Relaxed structures: RbAgF3

A uniaxial stress strained RbAgF3 along [111]. Positive strain is tensile. The atoms and the rest of the lattice relaxed, so that the only stress is the imposed one.

RbAgF3 (Pm-3m), relaxed in PBEsol (VASP):
{"group": "Pm-3m", "cell": {"a": 4.333}, "sites": [["Ag", "1b", 0.5, 0.5, 0.5], ["F", "3c", 0, 0.5, 0.5], ["Rb", "1a", 0, 0, 0]]}

RbAgF3 (Pm-3m), -0.5% uniaxial strain along [111], relaxed in LDA (our DFT code):
{"group": "R-3m", "cell": {"a": 6.033, "c": 7.336}, "sites": [["Ag", "3b", 0, 0, 0.5], ["F", "9e", 0, 0.5, 0], ["Rb", "3a", 0, 0, 0]]}

RbAgF3 (Pm-3m), -0.5% uniaxial strain along [111], relaxed in PBEsol (VASP):
{"group": "R-3m", "cell": {"a": 6.139, "c": 7.467}, "sites": [["Ag", "3b", 0, 0, 0.5], ["F", "9e", 0, 0.5, 0], ["Rb", "3a", 0, 0, 0]]}

RbAgF3 (Pm-3m), -0.5% uniaxial strain along [111], relaxed in r2SCAN (our DFT code):
{"group": "R-3m", "cell": {"a": 6.164, "c": 7.497}, "sites": [["Ag", "3a", 0, 0, 0], ["F", "9d", 0, 0.5, 0.5], ["Rb", "3b", 0, 0, 0.5]]}

RbAgF3 (Pm-3m), +0.5% uniaxial strain along [111], relaxed in LDA (our DFT code):
{"group": "R-3m", "cell": {"a": 6.008, "c": 7.41}, "sites": [["Ag", "3a", 0, 0, 0], ["F", "9d", 0, 0.5, 0.5], ["Rb", "3b", 0, 0, 0.5]]}

RbAgF3 (Pm-3m), +0.5% uniaxial strain along [111], relaxed in PBEsol (VASP):
{"group": "R-3m", "cell": {"a": 6.115, "c": 7.542}, "sites": [["Ag", "3a", 0, 0, 0], ["F", "9d", 0, 0.5, 0.5], ["Rb", "3b", 0, 0, 0.5]]}

RbAgF3 (Pm-3m), +0.5% uniaxial strain along [111], relaxed in r2SCAN (our DFT code):
{"group": "R-3m", "cell": {"a": 6.14, "c": 7.572}, "sites": [["Ag", "3a", 0, 0, 0], ["F", "9d", 0, 0.5, 0.5], ["Rb", "3b", 0, 0, 0.5]]}

RbAgF3 (Pm-3m), +1% uniaxial strain along [111], relaxed in LDA (our DFT code):
{"group": "R-3m", "cell": {"a": 5.995, "c": 7.447}, "sites": [["Ag", "3a", 0, 0, 0], ["F", "9d", 0, 0.5, 0.5], ["Rb", "3b", 0, 0, 0.5]]}

RbAgF3 (Pm-3m), +1% uniaxial strain along [111], relaxed in PBEsol (VASP):
{"group": "R-3m", "cell": {"a": 6.103, "c": 7.579}, "sites": [["Ag", "3a", 0, 0, 0], ["F", "9d", 0, 0.5, 0.5], ["Rb", "3b", 0, 0, 0.5]]}

RbAgF3 (Pm-3m), +1% uniaxial strain along [111], relaxed in r2SCAN (our DFT code):
{"group": "R-3m", "cell": {"a": 6.128, "c": 7.61}, "sites": [["Ag", "3a", 0, 0, 0], ["F", "9d", 0, 0.5, 0.5], ["Rb", "3b", 0, 0, 0.5]]}

RbAgF3 (Pm-3m), +1% uniaxial strain along [111], other dimensions held, relaxed in LDA (our DFT code):
{"group": "R-3m", "cell": {"a": 6.02, "c": 7.447}, "sites": [["Ag", "3a", 0, 0, 0], ["F", "9d", 0, 0.5, 0.5], ["Rb", "3b", 0, 0, 0.5]]}

RbAgF3 (Pm-3m), +1% uniaxial strain along [111], other dimensions held, relaxed in PBEsol (VASP):
{"group": "R-3m", "cell": {"a": 6.127, "c": 7.579}, "sites": [["Ag", "3a", 0, 0, 0], ["F", "9d", 0, 0.5, 0.5], ["Rb", "3b", 0, 0, 0.5]]}

RbAgF3 (Pm-3m), +1% uniaxial strain along [111], other dimensions held, relaxed in r2SCAN (our DFT code):
{"group": "R-3m", "cell": {"a": 6.152, "c": 7.61}, "sites": [["Ag", "3a", 0, 0, 0], ["F", "9d", 0, 0.5, 0.5], ["Rb", "3b", 0, 0, 0.5]]}
